Orthorhombic Ag2MnGaSe4 from first principles

Ag2MnGaSe4 was derived from Ag2MnGaSe4 (I-4) by rearranging the Mn and Ag atoms into a pattern of space group Ama2.

Method
We optimised the atoms and lattice with plane-wave PBEsol in VASP, keeping the symmetry. For comparison we relaxed it with the machine-learned potential SevenNet-0.

Computing times, on virtual CPUs of a shared Intel Xeon server
Method | k-points | One run
PBEsol (VASP) | 5×5×4 | not given
r2SCAN (VASP) | 5×5×4 | not given
TM (VASP) | 5×5×4 | not given
HSE06 (VASP) | 3×3×2 | not given
SevenNet-0 | n/a | under 1 s on 1 CPU
PBEsol+DMFT (w2dynamics) | 6×6×4 | 21 min on 16 CPUs
One run is the wall time to compute the 16-atom cell from scratch, at fixed geometry with those k-points, plus any analysis of its bands, orbitals and charges, which differs between methods. DMFT's k-points and times are for primitive cells, which can have fewer atoms, and one run covers its bands and all the iterations of its loop.

The formation energy's elemental references include antiferromagnetic fcc Mn. The density of states is a broadened average over interpolated bands, and can be 20% or more from the value at the Fermi level itself. The spins were started parallel, and another order may lie lower.

Structure
data_Ag2MnGaSe4
_symmetry_space_group_name_H-M 'Ama2'
_symmetry_Int_Tables_number 40
_cell_length_a 8.238
_cell_length_b 8.207
_cell_length_c 11.452
_cell_angle_alpha 90
_cell_angle_beta 90
_cell_angle_gamma 90
loop_
_atom_site_label
_atom_site_fract_x
_atom_site_fract_y
_atom_site_fract_z
Mn1 0 0 0.5011
Ag1 0 0 0.997
Ga1 0.25 0.2294 0.2487
Se1 0.0135 0.2383 0.3747
Se2 0.75 0.0037 0.1263
Se3 0.25 0.4762 0.1247
Ag2 0.25 0.2385 0.7529

Properties
Property | Method and value
Formation energy (eV/atom) | PBEsol gives −0.258, SevenNet-0 gives −0.348
Spin moment per atom (μB) | PBEsol gives 0.53
Volume per atom (Å³) | PBEsol gives 24.20, SevenNet-0 gives 25.95
Density of states within 0.4 eV of E_F (states/eV per atom) | PBEsol gives 0.39

It has no band gap in PBEsol, and the states at the Fermi level are mainly Se p and Ag d. Dynamical mean-field theory (PBEsol+DMFT in w2dynamics; U = 6 eV and J = 0.76 eV on Mn d; a static U of 3 eV on Se p) describes the paramagnet at 600 K. Such results depend on U and J, and some true Mott insulators stay metals. The paramagnet is a metal whose carriers scatter off the localised d electrons of Mn, so no mass enhancement is given. It has unscreened d moments of up to 4.4 μB.

Stability
At 0 K, SevenNet-0 finds it unstable, with imaginary vibration at the zone centre (down to 29i cm⁻¹). In PBEsol another ordering, of space group C2, lies 26 meV/atom lower.